Computed properties of ZnAlBiTe (R3m)

This crystal was derived from ZnAlSbTe (R3m) by replacing Sb by Bi.

The geometry is from r2SCAN (our DFT code, 500 eV cutoff) under symmetry constraints. Values from the hybrid HSE06 (VASP) follow a separate relaxation.

Computing times, on virtual CPUs of a shared AMD EPYC server
Method | k-points | One run
r2SCAN (our DFT code) | 9×9×9 | 82 s on 1 CPU
rSCAN (VASP) | 9×9×9 | not given
OFR2 (VASP) | 9×9×9 | not given
LC-ωPBE (VASP) | 5×5×5 | not given
HSE06 (VASP) | 4×4×4 | not given
One run is the wall time to compute the 4-atom cell from scratch, at fixed geometry with those k-points, plus any analysis of its bands, orbitals and charges, which differs between methods. Semilocal runs correct the energies, forces and stresses of HSE06 (VASP) for a coarse k-mesh, and a single run's time leaves them out.

Spin-orbit coupling is left out of the properties listed below, though the crystal holds Bi and Te. For the thermal conductivity, force constants were fitted to randomly displaced supercells, with k-meshes of their own, for the phonons' Boltzmann equation with three-phonon, four-phonon and isotope scattering. The crystal is perfect, ordered and at its 0 K volume, and conduction and scattering by electrons are left out. With r2SCAN or PBEsol, half of about 90 measured crystals came within a fifth and nine in ten within a factor of 2, not counting the softest and most anharmonic, for which no value is given. A learned potential lacks long-range dipole forces, and is typically 10 to 25% from DFT. The HSE06 k-mesh is coarse, which can put its gap about 0.05 eV off.

The crystal is trigonal (R3m). Its primitive cell in extended XYZ format, in Å:
4
Lattice="4.4207 0 0 -2.2104 -3.8285 0 0 2.5523 -7.1965" pbc="T T T"
Al 0 -2.552 -3.575
Zn 2.21 -1.276 -7.15
Bi 0 0 -2.648
Te 2.21 1.276 -6.251

Property | r2SCAN | HSE06
Band gap (eV) | 0.69 | 0.94
Formation energy (eV/atom) | −0.270 | −0.310
Volume per atom (Å³) | 30.45 | 30.54
Mean lattice thermal conductivity at 300 K (W/(m K)) | 12.2 | n/a

In r2SCAN the gap is direct; the valence edge is mainly Bi p. LC-ωPBE typically makes a semiconductor's gap 4.5 eV too wide. The hybrid LC-ωPBE in the program VASP disagrees on the band gap, giving 5.15 eV. PBEsol in our DFT code disagrees on the band gap, giving 0.21 eV. Local-orbital rev-vdW-DF2 in the program CP2K has no result, as it failed a test of convergence.

At 0 K, r2SCAN finds no imaginary vibration at the zone centre.